Relaxed structures: ScNi4Au

One point defect at a time was put into ScNi4Au: Sc vacancy; Ni vacancy; Ni-on-Au antisite. The perfect cell has 24 atoms. Its lattice was held, and the atoms relaxed.

A neutral Sc vacancy in ScNi4Au (F-43m), 24-atom cell, relaxed in r2SCAN:
{"group": "P-43m", "cell": {"a": 6.755}, "sites": [["Au", "4e", 0.2446, 0.2446, 0.2446], ["Ni", "4e", 0.3752, 0.3752, 0.6248], ["Ni", "12i", 0.1245, 0.1245, 0.6254], ["Sc", "3c", 0, 0.5, 0.5]]}

A neutral Sc vacancy in ScNi4Au (F-43m), 24-atom cell, relaxed in PBEsol:
{"group": "P-43m", "cell": {"a": 6.724}, "sites": [["Au", "4e", 0.2452, 0.2452, 0.2452], ["Ni", "4e", 0.375, 0.375, 0.625], ["Ni", "12i", 0.1245, 0.1245, 0.6255], ["Sc", "3c", 0, 0.5, 0.5]]}

A neutral Sc vacancy in ScNi4Au (F-43m), 24-atom cell, relaxed in r2SCAN+rVV10:
{"group": "P-43m", "cell": {"a": 6.73}, "sites": [["Au", "4e", 0.2447, 0.2447, 0.2447], ["Ni", "4e", 0.3752, 0.3752, 0.6248], ["Ni", "12i", 0.1243, 0.1243, 0.6257], ["Sc", "3c", 0, 0.5, 0.5]]}

A neutral Ni vacancy in ScNi4Au (F-43m), 24-atom cell, spin-polarized, relaxed in r2SCAN:
{"group": "R3m", "cell": {"a": 9.553, "c": 11.7}, "sites": [["Au", "3a", 0, 0, 0.7514], ["Au", "9b", 0.1679, 0.3358, 0.0822], ["Ni", "9b", 0.0819, 0.1639, 0.5406], ["Ni", "9b", 0.1654, 0.0827, 0.2098], ["Ni", "9b", 0.1668, 0.3335, 0.7091], ["Ni", "18c", 0.0006, 0.2515, 0.8749], ["Sc", "3a", 0, 0, 0.9994], ["Sc", "9b", 0.167, 0.3339, 0.3333]]}

A neutral Ni vacancy in ScNi4Au (F-43m), 24-atom cell, spin-polarized, relaxed in PBEsol:
{"group": "R3m", "cell": {"a": 9.509, "c": 11.646}, "sites": [["Au", "3a", 0, 0, 0.7505], ["Au", "9b", 0.1676, 0.3353, 0.0826], ["Ni", "9b", 0.0004, 0.5002, 0.3754], ["Ni", "9b", 0.0822, 0.1644, 0.5398], ["Ni", "9b", 0.1655, 0.0828, 0.2104], ["Ni", "18c", 0.0004, 0.2511, 0.875], ["Sc", "3a", 0, 0, 0.9998], ["Sc", "9b", 0.0008, 0.5004, 0]]}

A neutral Ni vacancy in ScNi4Au (F-43m), 24-atom cell, spin-polarized, relaxed in r2SCAN+rVV10:
{"group": "R3m", "cell": {"a": 9.517, "c": 11.656}, "sites": [["Au", "3a", 0, 0, 0.7512], ["Au", "9b", 0.1678, 0.3357, 0.0823], ["Ni", "9b", 0.0819, 0.1638, 0.5401], ["Ni", "9b", 0.1653, 0.0827, 0.2102], ["Ni", "9b", 0.1667, 0.3334, 0.709], ["Ni", "18c", 0.0006, 0.2514, 0.8749], ["Sc", "3a", 0, 0, 0.9996], ["Sc", "9b", 0.1668, 0.3337, 0.3333]]}

A neutral Ni-on-Au antisite in ScNi4Au (F-43m), 24-atom cell, spin-polarized, relaxed in r2SCAN:
{"group": "P-43m", "cell": {"a": 6.755}, "sites": [["Au", "3d", 0, 0, 0.5], ["Ni", "1b", 0.5, 0.5, 0.5], ["Ni", "4e", 0.1263, 0.1263, 0.8737], ["Ni", "12i", 0.1301, 0.3768, 0.6232], ["Sc", "4e", 0.2524, 0.2524, 0.2524]]}

A neutral Ni-on-Au antisite in ScNi4Au (F-43m), 24-atom cell, spin-polarized, relaxed in PBEsol:
{"group": "P-43m", "cell": {"a": 6.724}, "sites": [["Au", "3d", 0, 0, 0.5], ["Ni", "1b", 0.5, 0.5, 0.5], ["Ni", "4e", 0.1259, 0.1259, 0.8741], ["Ni", "12i", 0.1289, 0.3764, 0.6236], ["Sc", "4e", 0.2538, 0.2538, 0.2538]]}

A neutral Ni-on-Au antisite in ScNi4Au (F-43m), 24-atom cell, spin-polarized, relaxed in r2SCAN+rVV10:
{"group": "P-43m", "cell": {"a": 6.73}, "sites": [["Au", "3d", 0, 0, 0.5], ["Ni", "1b", 0.5, 0.5, 0.5], ["Ni", "4e", 0.1262, 0.1262, 0.8738], ["Ni", "12i", 0.13, 0.3767, 0.6233], ["Sc", "4e", 0.2524, 0.2524, 0.2524]]}
